Monoclinic Pb2Sn2Te2SSe from first principles

This crystal was modelled from Pb2Sn2S3Se (Cm; itself made from PbSnSeTe by substitution) by replacing 66.7% of the S by Te in an ordered pattern.

The geometry is from r2SCAN (our DFT code, 500 eV cutoff) under symmetry constraints. Values from the hybrid HSE06 (our DFT code) and PBEsol (our DFT code) follow a separate relaxation.

Computing times, on virtual CPUs of a shared AMD EPYC server
Method | k-points | One run
r2SCAN (our DFT code) | 7×7×4 | 2.3 min on 1 CPU
PBEsol (our DFT code) | 7×7×4 | 72 s on 1 CPU
GLLB-SC (GPAW) | 7×7×4 | not given
r2SCANh (VASP) | 4×4×2 | not given
HSE06 (our DFT code) | 4×4×2 | 59 s on 2 CPUs
One run is the wall time to compute the 8-atom cell from scratch, at fixed geometry with those k-points, plus any analysis of its bands, orbitals and charges, which differs between methods. Semilocal runs correct the energies, forces and stresses of HSE06 (our DFT code) for a coarse k-mesh, and a single run's time leaves them out.

Spin-orbit coupling is left out of the properties listed below, though the crystal holds Pb and Te. The formation energy's elemental references include the S8 molecule. The HSE06 k-mesh is coarse, which can put its gap about 0.05 eV off.

data_Pb2Sn2Te2SSe
_symmetry_space_group_name_H-M 'Cm'
_symmetry_Int_Tables_number 8
_cell_length_a 14.606
_cell_length_b 4.405
_cell_length_c 7.806
_cell_angle_alpha 90
_cell_angle_beta 100.26
_cell_angle_gamma 90
loop_
_atom_site_label
_atom_site_fract_x
_atom_site_fract_y
_atom_site_fract_z
Te1 0.8787 0 0.6347
Te2 0.6231 0 0.8892
S1 0.1339 0 0.3998
Se1 0.365 0 0.148
Sn1 0.2406 0 0.7083
Sn2 0.7543 0 0.2414
Pb1 0.994 0 0.0066
Pb2 0.5104 0 0.472

Property | Method and value
Band gap (eV) | r2SCAN gives 0.55, HSE06 gives 0.67, PBEsol gives 0.13
Formation energy (eV/atom) | r2SCAN gives −0.443, HSE06 gives −0.401, PBEsol gives −0.394
Volume per atom (Å³) | r2SCAN gives 30.89, HSE06 gives 30.68, PBEsol gives 28.92
Harmonic-mean electron mass (m_e) | r2SCAN gives 0.161, HSE06 gives 0.155

The polar vibrations of monochalcogenides of Ge, Sn or Pb are sensitive to the pseudopotential, the basis and, with a narrow gap or none, the k-mesh. Under one functional, two programs can differ on them by tens of cm⁻¹, and even on whether the cell is stable, so a difference between methods needn't come from the functional. At 0 K, r2SCAN finds a vibration that is very soft or unstable. Its r2SCAN energy of mixing from Pb2Sn2S3Se and Pb2Sn2Te3Se in the Cm structure is +15 meV/atom.